Al4AsSbBi2 (P2/m)

Al4AsSbBi2 was built from Sc4AsSbBi2 (P2/m) by replacing Sc by Al.

How was it computed?
r2SCAN: meta-GGA DFT (our DFT code), gave the structure
HSE06: hybrid DFT (our DFT code), relaxed for itself
PBEsol: plane-wave DFT (our DFT code), relaxed for itself
PET-MAD-S 1.6: machine-learned potential, relaxed for itself

Computing times, on virtual CPUs of a shared AMD EPYC server
Method | k-points | One run
r2SCAN (our DFT code) | 6×9×6 | 99 s on 1 CPU
PBEsol (our DFT code) | 6×9×6 | 64 s on 1 CPU
r2SCAN+SOC (our DFT code) | 6×9×6 | 1.9 min on 2 CPUs
TM (VASP) | 6×9×6 | not given
HSE06 (our DFT code) | 5×7×5 | 49 s on 4 CPUs
PET-MAD-S 1.6 | n/a | under 1 s on 1 CPU
One run is the wall time to compute the 8-atom cell from scratch, at fixed geometry with those k-points, plus any analysis of its bands, orbitals and charges, which differs between methods.

HSE06 tends to make a metal's bands too wide and its moments too large, so a GGA is often nearer to measurement. The density of states is a broadened average over interpolated bands, and can be 20% or more from the value at the Fermi level itself.

What does the calculation predict?
Property | r2SCAN | HSE06 | PBEsol | PET-MAD-S 1.6
Formation energy (eV/atom) | 0.064 | 0.033 | 0.040 | 0.067
Volume per atom (Å³) | 23.42 | 23.18 | 22.99 | 23.38
Bulk modulus (GPa) | n/a | n/a | 64 | 62
Density of states at E_F (states/eV per atom) | 0.46 | 0.35 | 0.47 | n/a
Shear modulus (GPa) | n/a | n/a | 22 | 28
Debye temperature from elasticity (K) | n/a | n/a | 218 | 243
Highest phonon at Γ (cm⁻¹) | 272 | n/a | n/a | 264

It has no band gap in r2SCAN. It has none in HSE06 either. With 8×12×8 k-points in place of 6×9×6, r2SCAN gives a density of states at E_F of 0.42 states/eV per atom.

What is known of its stability?
At 0 K, r2SCAN finds a vibration that is very soft or unstable. In r2SCAN it is unstable against its elements.

Where are the atoms?
{"space_group": "P2/m (No. 10)", "abc_angstrom": [6.876, 3.947, 7.274], "angles": [90, 108.34, 90], "sites": [["Al", "2m", 0.2542, 0, 0.7237], ["Al", "2n", 0.2737, 0.5, 0.2865], ["As", "1g", 0.5, 0, 0.5], ["Sb", "1f", 0, 0.5, 0.5], ["Bi", "1a", 0, 0, 0], ["Bi", "1e", 0.5, 0.5, 0]]}